Computed properties of Fe3Co2 (C2/c)

This crystal was derived from Mn3Co2 (C2/c) by replacing Mn by Fe.

We optimised the atoms and lattice with plane-wave r2SCAN in our DFT code, keeping the symmetry. We then ran the hybrid HSE06 (our DFT code) and the hybrid HSEsol (our DFT code) on the result. For comparison we relaxed it with PBEsol (our DFT code).

Computing times, on virtual CPUs of a shared AMD EPYC server
Method | k-points | One run
r2SCAN (our DFT code) | 8×8×5 | 1.7 min on 1 CPU
r2SCAN (GPAW) | 8×8×5 | not given
PBEsol (our DFT code) | 8×8×5 | 60 s on 1 CPU
r2SCAN (our DFT code, second run) | 8×8×5 | 60 s on 1 CPU
HSE06 (our DFT code) | 8×8×5 | 2.1 min on 8 CPUs
HSEsol (our DFT code) | 8×8×5 | 1.7 min on 8 CPUs
One run is the wall time to compute the 10-atom cell from scratch, at fixed geometry with those k-points, plus any analysis of its bands, orbitals and charges, which differs between methods.

The properties listed below are for a state with no moment on Co or Fe. Bulk Fe3Co2 was computed without spin, since parallel spins gain little or nothing in it. At its relaxed geometry under PBEsol, an antiparallel start keeps its moments and ends about 5 meV per magnetic atom lower, which may be the k-mesh's error, so whether it is magnetic is left open. HSE06 tends to make a metal's bands too wide and its moments too large, so a GGA is often nearer to measurement. HSEsol tends to make a metal's bands too wide and its moments too large, so a GGA is often nearer to measurement. HSEsol is HSE06's screened hybrid on PBEsol in place of PBE. The density of states is a broadened average over interpolated bands, and can be 20% or more from the value at the Fermi level itself. A review of the runs doubts the formation energy from r2SCAN (our DFT code) and r2SCAN (our DFT code, second run), as a missing or small moment may come from starting with too little spin, or none.

The crystal is monoclinic (C2/c). Its primitive cell in extended XYZ format, in Å:
10
Lattice="4.0515 -2.1059 0.0139 4.0515 2.1059 0.0139 -2.2308 0 5.7843" pbc="T T T"
Fe 2.378 -1.415 4.352
Fe 3.494 1.415 1.46
Fe 1.306 0.704 0.881
Fe 4.567 -0.704 4.932
Fe 5.682 0.704 2.039
Fe 0.19 -0.704 3.773
Co 3.851 -0.709 2.612
Co 2.021 0.709 3.2
Co 3.136 -0.709 0.308
Co 2.736 0.709 5.505

Property | Method and value
Formation energy (eV/atom) | r2SCAN gives 0.590, PBEsol gives 0.049
Volume per atom (Å³) | r2SCAN gives 9.88, PBEsol gives 9.84
Bulk modulus (GPa) | PBEsol gives 312
Density of states at E_F (states/eV per atom) | r2SCAN gives 1.48, HSE06 gives 0.80, PBEsol gives 1.54, HSEsol gives 0.82
Shear modulus (GPa) | PBEsol gives 166
Debye temperature from elasticity (K) | PBEsol gives 642
Highest phonon at Γ (cm⁻¹) | PBEsol gives 330

It has no band gap in r2SCAN, and the states at the Fermi level are mainly Fe d and Co d. It has none in HSE06 or HSEsol either. The machine-learned potential MACE-MPA-0 has no result, as it relaxes the crystal to another structure.

At 0 K, PBEsol finds no imaginary vibration at the zone centre. In r2SCAN it is unstable against its elements.